Relaxed structures from a DFT study of Pb on Hf's site in HfO2 (P21/c)

They can include metastable forms and reference structures, such as a clean host or a free molecule. Learned potentials proposed many of the starting structures, and made any amorphous part.

A periodic cell (Hf23O48Pb, charge -2), relaxed in DD-RSH-CAM:
72
Lattice="5.9776 -5.1817 -5.2301 5.9776 5.1817 -5.2301 3.3847 0 10.4407" pbc="T T T"
O 8.429 0.822 -7.034
Hf 10.2 -0.206 -6.775
Hf 7.315 -2.796 -6.311
Hf 7.284 2.369 -6.331
O 9.023 -1.671 -6.058
O 10.868 1.213 -5.292
O 6.215 -1.257 -5.114
O 11.345 -1.263 -5.09
O 8.077 -3.278 -4.484
O 8.023 1.745 -4.424
Hf 9.763 -2.351 -4.164
Hf 9.791 2.76 -4.148
Hf 6.866 0.199 -3.713
Hf 11.978 0.207 -3.693
O 8.618 -0.821 -3.419
O 5.294 1.247 -2.757
O 10.409 1.334 -2.711
O 5.135 -3.725 -2.574
O 5.83 -1.324 -2.505
O 10.879 -1.319 -2.488
O 5.591 3.658 -2.411
O 2.507 0.859 -1.816
O 7.609 0.872 -1.815
O 12.703 0.854 -1.819
O 7.681 -4.288 -1.597
Hf 14.435 -0.223 -1.553
Hf 4.22 -0.242 -1.542
Hf 9.317 -0.21 -1.525
Hf 6.434 -2.825 -1.074
Hf 6.417 2.338 -1.074
O 3.029 -1.733 -0.796
O 8.147 -1.701 -0.791
O 8.14 3.434 -0.802
O 4.87 1.233 -0.119
O 9.983 1.258 -0.118
O 5.347 -1.273 0.101
O 10.442 -1.255 0.116
O 7.171 1.706 0.817
O 12.28 1.729 0.803
O 7.141 -3.409 0.875
Hf 8.889 -2.382 1.082
Hf 8.886 2.791 1.069
Pb 0.962 0.121 1.497
Hf 5.992 0.186 1.548
Hf 11.122 0.211 1.517
O 7.74 -0.852 1.802
O 12.829 -0.849 1.756
O 7.721 4.308 1.798
O 2.888 -0.915 1.895
O 9.577 -3.871 2.437
O 4.455 1.347 2.497
O 9.538 1.337 2.482
O 10.013 -1.341 2.712
O 10.048 3.843 2.657
O 5.086 -1.35 2.762
O 6.759 0.889 3.408
Hf 3.366 -0.226 3.731
Hf 8.455 -0.226 3.698
Hf 5.6 -2.806 4.142
Hf 5.557 2.379 4.128
O 7.27 -1.684 4.446
O 7.173 3.51 4.418
O 9.005 -3.81 4.925
O 9.118 1.199 5.098
O 4.039 1.262 5.123
O 9.45 3.735 5.117
O 4.469 -1.262 5.327
O 6.324 1.697 6.01
Hf 8.062 -2.414 6.312
Hf 8.007 2.784 6.287
Hf 5.15 0.194 6.744
O 6.867 -0.901 7.038

A periodic cell (Hf23O48Pb, charge +1, net moment 1 μB), relaxed in DD-RSH-CAM:
72
Lattice="5.9776 -5.1817 -5.2301 5.9776 5.1817 -5.2301 3.3847 0 10.4407" pbc="T T T"
O 8.464 0.871 -7.056
Hf 10.156 -0.212 -6.751
Hf 7.301 2.367 -6.321
O 9.02 -1.711 -6
O 10.856 1.267 -5.358
O 6.236 -1.284 -5.117
O 11.361 -1.232 -5.116
O 6.164 3.885 -5.126
O 8.131 -3.478 -4.464
O 8.049 1.7 -4.439
Hf 9.765 2.782 -4.164
Hf 9.905 -2.307 -4.133
Hf 6.869 0.199 -3.71
Hf 12.014 0.247 -3.713
O 8.568 -0.958 -3.407
O 5.274 -3.857 -2.728
O 5.307 1.294 -2.732
O 10.43 1.331 -2.747
O 5.771 -1.347 -2.511
O 10.92 -1.308 -2.511
O 5.721 3.779 -2.471
O 7.644 -4.258 -1.837
O 2.487 0.883 -1.751
O 7.633 0.87 -1.848
O 12.743 0.902 -1.839
Hf 4.208 -0.218 -1.522
Hf 9.34 -0.209 -1.537
Hf 14.429 -0.21 -1.544
Hf 6.435 -2.78 -1.09
Hf 6.465 2.346 -1.094
O 3.033 -1.731 -0.8
O 8.146 -1.689 -0.795
O 8.152 3.477 -0.819
O 4.869 1.272 -0.111
O 9.991 1.266 -0.135
O 10.46 -1.251 0.089
O 5.34 -1.249 0.105
O 7.19 -3.45 0.773
O 7.18 1.713 0.784
O 12.297 1.719 0.772
Hf 8.894 -2.362 1.059
Hf 8.889 2.806 1.074
Hf 6.006 0.205 1.526
Hf 11.121 0.223 1.497
Pb 0.83 0.092 1.57
O 7.711 -0.876 1.814
O 12.82 -0.885 1.806
O 2.674 -0.85 1.798
O 7.729 4.317 1.808
O 9.564 -3.832 2.471
O 9.555 1.341 2.475
O 4.468 1.364 2.494
O 4.911 -1.322 2.73
O 10.021 -1.313 2.692
O 10.021 3.856 2.727
O 6.75 0.879 3.404
Hf 3.374 -0.2 3.712
Hf 8.449 -0.198 3.679
Hf 10.655 -2.751 4.048
Hf 5.575 -2.795 4.13
Hf 5.576 2.381 4.136
O 7.291 -1.702 4.431
O 7.283 3.461 4.425
O 9.16 -3.9 5.07
O 9.121 1.24 5.1
O 4.008 1.262 5.1
O 4.477 -1.253 5.345
O 6.291 1.705 6.027
Hf 8.017 -2.368 6.296
Hf 7.989 2.762 6.31
Hf 5.123 0.195 6.755
O 6.842 -0.87 7.048
